Crystal record: Na2Al2SeS3 (P1)

Na2Al2SeS3 was derived from NaAlSe2 (C2/c) by replacing 75% of the Se by S in an ordered pattern.

Method
The geometry is from HSE06 (our DFT code, 420 eV cutoff). Values from r2SCAN (our DFT code) and the machine-learned potential PET-OMat-S follow a separate relaxation.

Computing times, on virtual CPUs of a shared AMD EPYC server
Method | k-points | One run
HSE06 (our DFT code) | 4×4×5 | 82 s on 2 CPUs
r2SCAN (our DFT code) | 4×4×5 | 62 s on 1 CPU
MVS (VASP) | 4×4×5 | not given
MS2 (GPAW) | 4×4×5 | not given
MN12-SX (VASP) | 3×3×3 | not given
HSE06+BSE (VASP) | 5×5×5 | not given
PET-OMat-S | n/a | under 1 s on 1 CPU
One run is the wall time to compute the 8-atom cell from scratch, at fixed geometry with those k-points, plus any analysis of its bands, orbitals and charges, which differs between methods. The time of a method with +BSE in its name includes its semilocal bands and screening, but not the run whose gap it borrows.

The formation energy's elemental references include the S8 molecule.

Structure
{"space_group": "P1 (No. 1)", "abc_angstrom": [5.983, 6.244, 6.396], "angles": [94.35, 113.65, 114.26], "sites": [["Na", "1a", 0.2438, 0.8874, 0.1399], ["Na", "1a", 0.7358, 0.1206, 0.8643], ["Al", "1a", 0.2505, 0.4862, 0.5124], ["Al", "1a", 0.7614, 0.512, 0.4966], ["S", "1a", 0.176, 0.8099, 0.5604], ["S", "1a", 0.8341, 0.1882, 0.4489], ["Se", "1a", 0.3262, 0.4308, 0.1753], ["S", "1a", 0.6722, 0.5649, 0.8022]]}

Al has 3 S at 2.25 to 2.27 and 1 Se at 2.39 to 2.40 Å.

Properties
Property | HSE06 | r2SCAN | PET-OMat-S
Band gap (eV) | 4.23 | 3.91 | n/a
Formation energy (eV/atom) | −1.290 | −1.362 | −1.164
Volume per atom (Å³) | 23.89 | 22.93 | 24.14
Bulk modulus (GPa) | n/a | n/a | 15
Harmonic-mean electron mass (m_e) | n/a | 0.286 | n/a

Local-orbital PBEsol in the program CP2K has no result, as its relaxation didn't settle in 14 steps. Excitons were added by the Bethe-Salpeter equation (HSE06+BSE, in VASP), on r2SCAN bands moved rigidly to the gap of HSE06. The equation's k-mesh and limited bands can put its refractive index 5% off, or 10% near the absorption edge. HSE06's gap is often 1 to 3 eV too narrow in a wide-gap crystal, and about 1 eV in a thin film, which puts the excitons too low by as much, and an index up to 15% too high. In HSE06+BSE, the mean refractive index at 589 nm is 2.25.

Stability
At 0 K, HSE06 finds no imaginary vibration at the zone centre.